Relaxed structures: Li3BN2

One point defect at a time was put into Li3BN2: Li vacancy (8-fold site); B vacancy. The perfect cell has 24 atoms. Its lattice was held, and the atoms relaxed.

A neutral Li vacancy (8-fold site) in Li3BN2 (I41/amd), 24-atom cell, spin-polarized, relaxed in PBEsol (VASP):
23
Lattice="-6.5679 0 0 0 6.5679 0 3.2839 -3.2839 -5.0974" pbc="T T T"
N -1.939 0 -4.175
N 1.939 0 -4.175
B -3.284 0 -4.111
Li 0 3.284 -3.915
N -1.939 3.284 -3.658
N 1.939 3.284 -3.658
B -3.284 3.284 -3.615
Li -4.781 -1.498 -2.606
Li -1.787 -1.498 -2.606
Li -4.781 1.498 -2.606
Li -1.787 1.498 -2.606
B 0 0 -1.591
N 0 1.345 -1.55
N 0 5.223 -1.55
Li 0 3.284 -1.297
B -3.284 0 -1.101
N -3.284 1.345 -1.038
N -3.284 5.223 -1.038
Li -5.117 1.455 -0.051
Li -1.451 1.455 -0.051
Li -3.284 3.284 -0.058
Li -5.117 5.113 -0.051
Li -1.451 5.113 -0.051

A neutral B vacancy in Li3BN2 (I41/amd), 24-atom cell, spin-polarized, relaxed in PBEsol (VASP):
23
Lattice="-6.5679 0 0 0 6.5679 0 3.2839 -3.2839 -5.0974" pbc="T T T"
Li -1.848 1.878 -5.08
Li 1.818 1.951 -5.07
N 1.895 -0.007 -4.32
B -3.319 0.005 -4.222
N -1.97 -0.001 -4.149
Li 0.021 3.357 -3.965
N 1.967 3.271 -3.495
Li -0.02 -0.096 -3.431
B -3.246 3.271 -3.422
N -1.886 3.287 -3.366
Li -4.732 -1.459 -2.566
Li -1.933 -1.356 -2.593
Li -4.785 1.425 -2.551
Li -1.805 1.387 -2.55
N -0.04 -0.889 -1.564
N 0.029 0.493 -1.516
Li -0.302 3.787 -1.54
B -3.312 0.003 -1.086
N -3.291 1.339 -0.999
N -3.315 5.234 -1.022
Li -3.145 3.284 -0.778
Li -1.375 1.338 -0.029
Li -5.158 1.396 -0.006
